Tetragonal Mg2PtSn from first principles

This crystal was derived from Mg2AuSn (P4/mmm) by replacing Au by Pt.

We optimised the atoms and lattice with plane-wave r2SCAN in our DFT code, keeping the symmetry. For comparison we relaxed it with PBEsol (our DFT code).

Computing times, on virtual CPUs of a shared AMD EPYC server
Method | k-points | One run
r2SCAN (our DFT code) | 12×12×5 | 28 s on 1 CPU
PBEsol (our DFT code) | 12×12×5 | 16 s on 1 CPU
r2SCAN+SOC (our DFT code) | 12×12×5 | 41 s on 1 CPU
One run is the wall time to compute the 4-atom cell from scratch, at fixed geometry with those k-points, plus any analysis of its bands, orbitals and charges, which differs between methods.

The plasma energy is the unscreened one, from the bands' slopes on the Fermi surface, which was sampled on a fine grid of its own, and not on the k-mesh. It is not the plasmon's energy, which is shifted by transitions between bands. Among metals that have been measured, Drude fits to optical data mostly come within 10% of such values for simple and noble metals. They are up to about 40% lower for transition metals and their compounds, and lower still for strongly correlated ones. The mean over directions is a root mean square. Spin-orbit coupling can matter with Pt: in tests on metals with 5d elements, it lowered the plasma energy by 5% typically and 17% at most. The product ρλ of resistivity and mean free path follows from the Fermi surface alone, which was sampled on a fine grid of its own, and not on the k-mesh. It assumes one mean free path λ for all electrons, and gives neither ρ nor λ by itself. The smaller it is, the less resistivity a thin film's or wire's surfaces add. As a guide to real films it is rough: among metals that have been measured, fits to resistivity against thickness match it for some, and are larger for most, at times tenfold. The mean over directions is a harmonic one. Spin-orbit coupling can matter with Pt: in tests on W and Pt, it raised ρλ by 10 to 25%.

The crystal is tetragonal (P4/mmm). Its primitive cell in POSCAR format:
Mg2PtSn
1.0
3.1793 0 0
0 3.1793 0
0 0 7.6092
Mg Sn Pt
2 1 1
Direct
0 0 0.2032
0 0 0.7968
0.5 0.5 0.5
0.5 0.5 0

Property | Method and value
Formation energy (eV/atom) | r2SCAN gives −0.510, PBEsol gives −0.502
Volume per atom (Å³) | r2SCAN gives 19.23, PBEsol gives 19.08
Drude plasma energy (mean over directions), in eV | r2SCAN gives 7.66, PBEsol gives 7.82
Resistivity times mean free path, ρλ (mean over directions), in 10⁻¹⁶ Ω m² | r2SCAN gives 10.07, PBEsol gives 9.44

It has no band gap in r2SCAN. The hybrid HSE06 in our DFT code has no result, as it relaxes the crystal to another structure.

At 0 K, PBEsol finds an imaginary vibration in a supercell of 128 atoms, which may only come from too few k-points, though PBEsol in the program VASP finds no imaginary vibration at the zone centre.